Relaxed structures: LaY5As6

Films of LaY5As6 with (010) faces were cut to different thicknesses. Each has the bulk's composition, and bare surfaces. Indices refer to the conventional cell of the ordered crystal (C2/m). On the cubic axes of the simpler crystal in which Y and La aren't told apart, (010) is of the type {110}. The in-plane lattice was held at the bulk's, and all atoms relaxed.

The (010) surface of LaY5As6 (C2/m), 6.2 Å film, relaxed in r2SCAN:
12
Lattice="7.2135 -0.0016 0 -2.4055 6.8019 0 0 0 17.197" pbc="T T F"
As 4.768 1.641 6.418
As 0.04 5.159 6.418
Y 0 0 6.683
Y 2.404 3.4 6.683
Y 3.607 -0.001 8.599
As 1.249 1.667 8.599
La -1.203 3.401 8.599
As 3.559 5.133 8.599
Y 0 0 10.514
Y 2.404 3.4 10.514
As 4.768 1.641 10.779
As 0.04 5.159 10.779

The (010) surface of LaY5As6 (C2/m), 6.2 Å film, relaxed in PBEsol:
12
Lattice="7.1203 0 0 -2.373 6.7102 0 0 0 17.197" pbc="T T F"
As 4.703 1.615 6.436
As 0.044 5.095 6.436
Y 0 0 6.7
Y 2.374 3.355 6.7
Y 3.56 0 8.599
As 1.231 1.646 8.599
La -1.186 3.355 8.599
As 3.516 5.064 8.599
Y 0 0 10.497
Y 2.374 3.355 10.497
As 4.703 1.615 10.761
As 0.044 5.095 10.761

The (010) surface of LaY5As6 (C2/m), 12.3 Å film, relaxed in r2SCAN:
24
Lattice="7.2135 -0.0016 0 -2.4055 6.8019 0 0 0 23.3611" pbc="T T F"
As 4.769 1.644 6.39
As 0.039 5.156 6.39
Y 0 0 6.692
Y 2.404 3.4 6.694
La -1.203 3.401 8.45
Y 3.607 -0.001 8.461
As 1.25 1.664 8.551
As 3.559 5.137 8.551
Y 0 0 10.718
As 4.794 1.673 10.682
Y 2.404 3.4 10.698
As 0.014 5.127 10.682
Y -1.203 3.401 12.643
Y 3.607 -0.001 12.663
As 1.217 1.727 12.679
As 3.591 5.074 12.679
As 4.761 1.736 14.81
As 0.047 5.065 14.81
La 0 0 14.911
Y 2.404 3.4 14.9
Y 3.607 -0.001 16.668
Y -1.203 3.401 16.669
As 1.242 1.755 16.971
As 3.566 5.045 16.971

The (010) surface of LaY5As6 (C2/m), 12.3 Å film, relaxed in PBEsol:
24
Lattice="7.1203 0 0 -2.373 6.7102 0 0 0 23.3611" pbc="T T F"
As 4.698 1.608 6.429
As 0.049 5.102 6.429
Y 0 0 6.76
Y 2.374 3.355 6.761
Y 3.56 0 8.549
La -1.186 3.355 8.508
As 1.231 1.644 8.612
As 3.517 5.067 8.612
Y 0 0 10.724
As 4.732 1.655 10.679
Y 2.374 3.355 10.703
As 0.015 5.055 10.679
Y -1.186 3.355 12.637
Y 3.56 0 12.658
As 1.201 1.7 12.682
As 3.546 5.01 12.682
As 4.703 1.712 14.749
As 0.044 4.999 14.749
Y 2.374 3.355 14.812
La 0 0 14.853
Y 3.56 0 16.6
Y -1.186 3.355 16.601
As 1.236 1.747 16.932
As 3.511 4.963 16.932

The (010) surface of LaY5As6 (C2/m), 18.5 Å film, relaxed in r2SCAN:
36
Lattice="7.2135 -0.0016 0 -2.4055 6.8019 0 0 0 29.5251" pbc="T T F"
As 4.764 1.639 6.333
As 0.044 5.161 6.333
Y 0 0 6.644
Y 2.404 3.4 6.646
La -1.203 3.401 8.431
Y 3.607 -0.001 8.45
As 1.248 1.663 8.507
As 3.56 5.137 8.507
As 4.793 1.669 10.63
Y 2.404 3.4 10.634
As 0.015 5.132 10.63
Y 0 0 10.657
As 1.223 1.734 12.631
As 3.585 5.067 12.631
Y 3.607 -0.001 12.686
Y -1.203 3.401 12.665
La 0 0 14.763
As 4.765 1.74 14.763
Y 2.404 3.4 14.763
As 0.043 5.06 14.763
Y 3.607 -0.001 16.84
As 1.223 1.734 16.894
Y -1.203 3.401 16.86
As 3.585 5.067 16.894
Y 0 0 18.868
As 4.793 1.669 18.895
Y 2.404 3.4 18.891
As 0.015 5.132 18.895
As 1.248 1.663 21.018
As 3.56 5.137 21.018
Y 3.607 -0.001 21.075
La -1.203 3.401 21.094
Y 0 0 22.882
Y 2.404 3.4 22.879
As 4.764 1.639 23.192
As 0.044 5.161 23.192

The (010) surface of LaY5As6 (C2/m), 18.5 Å film, relaxed in PBEsol:
36
Lattice="7.1203 0 0 -2.373 6.7102 0 0 0 29.5251" pbc="T T F"
As 4.694 1.603 6.419
As 0.053 5.107 6.419
Y 0 0 6.748
Y 2.374 3.355 6.752
La -1.186 3.355 8.532
Y 3.56 0 8.577
As 1.229 1.643 8.603
As 3.518 5.068 8.603
Y 0 0 10.715
As 4.731 1.651 10.677
Y 2.374 3.355 10.687
As 0.016 5.059 10.677
Y 3.56 0 12.725
As 1.208 1.711 12.664
Y -1.186 3.355 12.702
As 3.539 5 12.664
La 0 0 14.763
As 4.706 1.716 14.763
Y 2.374 3.355 14.763
As 0.041 4.994 14.763
Y 3.56 0 16.8
Y -1.186 3.355 16.823
As 1.208 1.711 16.861
As 3.539 5 16.861
Y 0 0 18.81
As 4.731 1.651 18.848
Y 2.374 3.355 18.838
As 0.016 5.059 18.848
Y 3.56 0 20.948
As 1.229 1.643 20.922
As 3.518 5.068 20.922
La -1.186 3.355 20.993
Y 0 0 22.777
Y 2.374 3.355 22.774
As 4.694 1.603 23.106
As 0.053 5.107 23.106
